Relaxed structures: Fe4GeSi3

Biaxial strain was applied to Fe4GeSi3 in the (0001) plane. Positive strain is tensile. Indices refer to the conventional cell of the ordered crystal (R3). On the cubic axes of the simpler crystal in which Si and Ge aren't told apart, (0001) is of the type {111}. The atoms and the rest of the lattice relaxed, so that the only stress is the imposed one.

Fe4GeSi3 (R3), relaxed in PBEsol (VASP):
{"group": "R3", "cell": {"a": 6.277, "c": 7.755}, "sites": [["Fe", "3a", 0, 0, 0.8602], ["Fe", "9b", 0.0897, 0.6796, 0.0471], ["Ge", "3a", 0, 0, 0.1581], ["Si", "9b", 0.0467, 0.27, 0.6135]]}

Fe4GeSi3 (R3), +1% biaxial strain in the (0001) plane, relaxed in PBEsol (VASP):
{"group": "R3", "cell": {"a": 6.34, "c": 7.709}, "sites": [["Fe", "3a", 0, 0, 0.1399], ["Fe", "9b", 0.0119, 0.7552, 0.6199], ["Ge", "3a", 0, 0, 0.8413], ["Si", "9b", 0.1098, 0.3962, 0.053]]}

Fe4GeSi3 (R3), +2% biaxial strain in the (0001) plane, relaxed in PBEsol (VASP):
{"group": "R3", "cell": {"a": 6.403, "c": 7.664}, "sites": [["Fe", "3a", 0, 0, 0.1402], ["Fe", "9b", 0.0109, 0.754, 0.6202], ["Ge", "3a", 0, 0, 0.8406], ["Si", "9b", 0.1097, 0.3959, 0.0528]]}

Fe4GeSi3 (R3), +3% biaxial strain in the (0001) plane, relaxed in PBEsol (VASP):
{"group": "R3", "cell": {"a": 6.466, "c": 7.622}, "sites": [["Fe", "3a", 0, 0, 0.1405], ["Fe", "9b", 0.0098, 0.7528, 0.6205], ["Ge", "3a", 0, 0, 0.84], ["Si", "9b", 0.1096, 0.3956, 0.0527]]}

Fe4GeSi3 (R3), +3% biaxial strain in the (0001) plane, other dimensions held, relaxed in PBEsol (VASP):
{"group": "R3", "cell": {"a": 6.466, "c": 7.755}, "sites": [["Fe", "3a", 0, 0, 0.1385], ["Fe", "9b", 0.0084, 0.7527, 0.6207], ["Ge", "3a", 0, 0, 0.84], ["Si", "9b", 0.1105, 0.3957, 0.0531]]}
